Relaxed structures: Ti2TaRu3

One point defect at a time was put into Ti2TaRu3: Ru-on-Ti antisite; Ta-on-Ti antisite. The perfect cell has 24 atoms. Its lattice was held, and the atoms relaxed.

A neutral Ru-on-Ti antisite in Ti2TaRu3 (P4/mmm), 24-atom cell, relaxed in LDA (GPAW):
{"group": "I4mm", "cell": {"a": 6.086, "c": 18.411}, "sites": [["Ru", "2a", 0, 0, 0.1582], ["Ru", "8c", 0.2354, 0.2354, 0.5866], ["Ru", "8c", 0.2465, 0.2465, 0.7511], ["Ru", "8c", 0.2485, 0.2485, 0.9141], ["Ta", "2a", 0, 0, 0.0116], ["Ta", "2a", 0, 0, 0.4932], ["Ta", "4b", 0, 0.5, 0.0016], ["Ti", "2a", 0, 0, 0.3231], ["Ti", "2a", 0, 0, 0.6719], ["Ti", "2a", 0, 0, 0.8353], ["Ti", "4b", 0, 0.5, 0.168], ["Ti", "4b", 0, 0.5, 0.3304]]}

A neutral Ta-on-Ti antisite in Ti2TaRu3 (P4/mmm), 24-atom cell, relaxed in LDA (GPAW):
{"group": "I4mm", "cell": {"a": 6.086, "c": 18.411}, "sites": [["Ru", "8c", 0.248, 0.248, 0.5869], ["Ru", "8c", 0.2486, 0.2486, 0.7506], ["Ru", "8c", 0.2499, 0.2499, 0.9126], ["Ta", "2a", 0, 0, 0.1689], ["Ta", "2a", 0, 0, 0.4987], ["Ta", "2a", 0, 0, 0.9995], ["Ta", "4b", 0, 0.5, 0.4994], ["Ti", "2a", 0, 0, 0.3318], ["Ti", "2a", 0, 0, 0.6691], ["Ti", "2a", 0, 0, 0.8321], ["Ti", "4b", 0, 0.5, 0.1688], ["Ti", "4b", 0, 0.5, 0.3315]]}
